Relaxed structures: C5H8BrIN2OS

In C5H8BrIN2OS, every S atom was replaced by Se or Te. Each began in the structure of C5H8BrIN2OS, and the atoms and the lattice relaxed within its symmetry.

C5H8BrIN2OS (P-1), relaxed in r2SCAN+D3(BJ):
{"group": "P-1", "cell": {"a": 7.704, "b": 8.652, "c": 9.27, "alpha": 62.78, "beta": 69.28, "gamma": 66.5}, "sites": [["Br", "2i", 0.2757, 0.3164, 0.2112], ["C", "2i", 0.1463, 0.0951, 0.72], ["C", "2i", 0.2344, 0.3537, 0.5962], ["C", "2i", 0.3995, 0.2031, 0.6756], ["C", "2i", 0.4234, 0.8257, 0.4619], ["C", "2i", 0.4436, 0.2416, 0.8016], ["H", "2i", 0.0304, 0.6553, 0.4196], ["H", "2i", 0.3087, 0.9422, 0.4084], ["H", "2i", 0.3169, 0.2611, 0.8993], ["H", "2i", 0.3721, 0.7058, 0.5233], ["H", "2i", 0.3917, 0.9195, 0.8116], ["H", "2i", 0.4399, 0.8714, 0.1434], ["H", "2i", 0.4603, 0.8474, 0.553], ["H", "2i", 0.4922, 0.3633, 0.7386], ["I", "2i", 0.157, 0.6539, 0.9755], ["N", "2i", 0.0945, 0.2759, 0.6268], ["N", "2i", 0.3158, 0.0497, 0.7557], ["O", "2i", 0.2278, 0.5125, 0.5171], ["S", "2i", 0.0025, 0.9655, 0.7694]]}

C5H8BrIN2OS (P-1), relaxed in rVV10:
{"group": "P-1", "cell": {"a": 7.622, "b": 8.695, "c": 9.23, "alpha": 63.08, "beta": 69.19, "gamma": 67.05}, "sites": [["Br", "2i", 0.2758, 0.3096, 0.2157], ["C", "2i", 0.1442, 0.0951, 0.7217], ["C", "2i", 0.236, 0.3535, 0.5968], ["C", "2i", 0.4032, 0.2043, 0.6759], ["C", "2i", 0.4172, 0.8248, 0.4638], ["C", "2i", 0.4486, 0.2431, 0.803], ["H", "2i", 0.0335, 0.6557, 0.4188], ["H", "2i", 0.3015, 0.9411, 0.4105], ["H", "2i", 0.3201, 0.2614, 0.9027], ["H", "2i", 0.363, 0.7055, 0.5261], ["H", "2i", 0.3941, 0.9207, 0.812], ["H", "2i", 0.433, 0.8685, 0.1425], ["H", "2i", 0.4556, 0.8464, 0.5556], ["H", "2i", 0.4979, 0.3653, 0.7397], ["I", "2i", 0.1578, 0.6502, 0.9783], ["N", "2i", 0.0929, 0.2756, 0.6283], ["N", "2i", 0.3165, 0.0507, 0.7572], ["O", "2i", 0.2305, 0.5126, 0.5168], ["S", "2i", 0.0022, 0.0358, 0.2288]]}

C5H8BrIN2OS (P-1), relaxed in HSE06+D3(BJ):
{"group": "P-1", "cell": {"a": 7.656, "b": 8.638, "c": 9.275, "alpha": 62.58, "beta": 69.54, "gamma": 66.8}, "sites": [["Br", "2i", 0.2802, 0.3175, 0.2079], ["C", "2i", 0.1461, 0.0939, 0.7215], ["C", "2i", 0.2341, 0.3528, 0.5964], ["C", "2i", 0.3997, 0.2028, 0.6759], ["C", "2i", 0.4233, 0.8248, 0.4608], ["C", "2i", 0.444, 0.2417, 0.8012], ["H", "2i", 0.0316, 0.6571, 0.4182], ["H", "2i", 0.3089, 0.9426, 0.4072], ["H", "2i", 0.3174, 0.26, 0.899], ["H", "2i", 0.37, 0.7055, 0.5213], ["H", "2i", 0.3923, 0.9193, 0.8127], ["H", "2i", 0.4385, 0.8705, 0.1437], ["H", "2i", 0.4607, 0.8445, 0.553], ["H", "2i", 0.492, 0.3644, 0.7383], ["I", "2i", 0.1573, 0.6533, 0.9769], ["N", "2i", 0.094, 0.2743, 0.628], ["N", "2i", 0.3163, 0.0494, 0.7557], ["O", "2i", 0.227, 0.5114, 0.5171], ["S", "2i", 0.0016, 0.9631, 0.7733]]}

C5H8BrIN2OSe (P-1), relaxed in rVV10:
{"group": "P-1", "cell": {"a": 7.761, "b": 8.74, "c": 9.246, "alpha": 63.2, "beta": 68.68, "gamma": 67.32}, "sites": [["Br", "2i", 0.2869, 0.2974, 0.215], ["C", "2i", 0.1419, 0.1007, 0.7163], ["C", "2i", 0.2314, 0.3579, 0.5949], ["C", "2i", 0.3949, 0.2103, 0.6724], ["C", "2i", 0.4268, 0.8159, 0.4679], ["C", "2i", 0.4369, 0.2465, 0.802], ["H", "2i", 0.0327, 0.6531, 0.4206], ["H", "2i", 0.3092, 0.2637, 0.9018], ["H", "2i", 0.3156, 0.9334, 0.4158], ["H", "2i", 0.3712, 0.6986, 0.5259], ["H", "2i", 0.3861, 0.9282, 0.8056], ["H", "2i", 0.4486, 0.8649, 0.1436], ["H", "2i", 0.4632, 0.8328, 0.5629], ["H", "2i", 0.4866, 0.3675, 0.7412], ["I", "2i", 0.1604, 0.6439, 0.9765], ["N", "2i", 0.091, 0.2794, 0.626], ["N", "2i", 0.3102, 0.0568, 0.7509], ["O", "2i", 0.226, 0.5161, 0.5163], ["Se", "2i", 0.0148, 0.0439, 0.2339]]}

C5H8BrIN2OSe (P-1), relaxed in HSE06+D3(BJ):
{"group": "P-1", "cell": {"a": 7.795, "b": 8.669, "c": 9.259, "alpha": 62.66, "beta": 68.95, "gamma": 67.04}, "sites": [["Br", "2i", 0.2898, 0.3045, 0.2072], ["C", "2i", 0.1432, 0.0986, 0.7161], ["C", "2i", 0.2294, 0.3567, 0.5945], ["C", "2i", 0.3912, 0.2078, 0.6725], ["C", "2i", 0.4322, 0.2435, 0.801], ["C", "2i", 0.4334, 0.8165, 0.4659], ["H", "2i", 0.0311, 0.6544, 0.4203], ["H", "2i", 0.3062, 0.261, 0.8992], ["H", "2i", 0.3232, 0.9357, 0.4137], ["H", "2i", 0.3788, 0.6989, 0.522], ["H", "2i", 0.3839, 0.9252, 0.8063], ["H", "2i", 0.4546, 0.8691, 0.1437], ["H", "2i", 0.4691, 0.8308, 0.5616], ["H", "2i", 0.4811, 0.3649, 0.7404], ["I", "2i", 0.1583, 0.6463, 0.9745], ["N", "2i", 0.0917, 0.2778, 0.6255], ["N", "2i", 0.3095, 0.0542, 0.7496], ["O", "2i", 0.2227, 0.5147, 0.5165], ["Se", "2i", 0.0114, 0.0442, 0.2317]]}

C5H8BrIN2OTe (P-1), relaxed in rVV10:
{"group": "P-1", "cell": {"a": 7.953, "b": 8.732, "c": 9.287, "alpha": 64.62, "beta": 68.64, "gamma": 67.89}, "sites": [["Br", "2i", 0.3026, 0.2831, 0.2105], ["C", "2i", 0.1395, 0.1105, 0.7082], ["C", "2i", 0.2272, 0.366, 0.5895], ["C", "2i", 0.3858, 0.2221, 0.6641], ["C", "2i", 0.4249, 0.2605, 0.7933], ["C", "2i", 0.4392, 0.8055, 0.475], ["H", "2i", 0.0304, 0.6488, 0.4232], ["H", "2i", 0.299, 0.2813, 0.8908], ["H", "2i", 0.335, 0.9248, 0.425], ["H", "2i", 0.3773, 0.944, 0.7945], ["H", "2i", 0.3802, 0.6925, 0.527], ["H", "2i", 0.467, 0.8502, 0.1514], ["H", "2i", 0.4745, 0.8186, 0.5721], ["H", "2i", 0.477, 0.3784, 0.7344], ["I", "2i", 0.1595, 0.6461, 0.9704], ["N", "2i", 0.0904, 0.2863, 0.6208], ["N", "2i", 0.3034, 0.0695, 0.7398], ["O", "2i", 0.2216, 0.5223, 0.5132], ["Te", "2i", 0.0349, 0.0511, 0.2409]]}

C5H8BrIN2OTe (P-1), relaxed in HSE06+D3(BJ):
{"group": "P-1", "cell": {"a": 7.929, "b": 8.654, "c": 9.26, "alpha": 64.13, "beta": 68.88, "gamma": 67.77}, "sites": [["Br", "2i", 0.3014, 0.2834, 0.2053], ["C", "2i", 0.1392, 0.1077, 0.7073], ["C", "2i", 0.2245, 0.3637, 0.5905], ["C", "2i", 0.3824, 0.218, 0.6649], ["C", "2i", 0.421, 0.2532, 0.7951], ["C", "2i", 0.4448, 0.8059, 0.4737], ["H", "2i", 0.031, 0.6499, 0.4229], ["H", "2i", 0.2956, 0.2742, 0.8914], ["H", "2i", 0.3413, 0.9276, 0.4248], ["H", "2i", 0.3757, 0.9395, 0.793], ["H", "2i", 0.3859, 0.6931, 0.5228], ["H", "2i", 0.4727, 0.8598, 0.1485], ["H", "2i", 0.4739, 0.3708, 0.7379], ["H", "2i", 0.4808, 0.814, 0.5726], ["I", "2i", 0.1566, 0.6497, 0.9644], ["N", "2i", 0.089, 0.2842, 0.6213], ["N", "2i", 0.3021, 0.0656, 0.7381], ["O", "2i", 0.2184, 0.5198, 0.5154], ["Te", "2i", 0.0342, 0.0518, 0.2412]]}
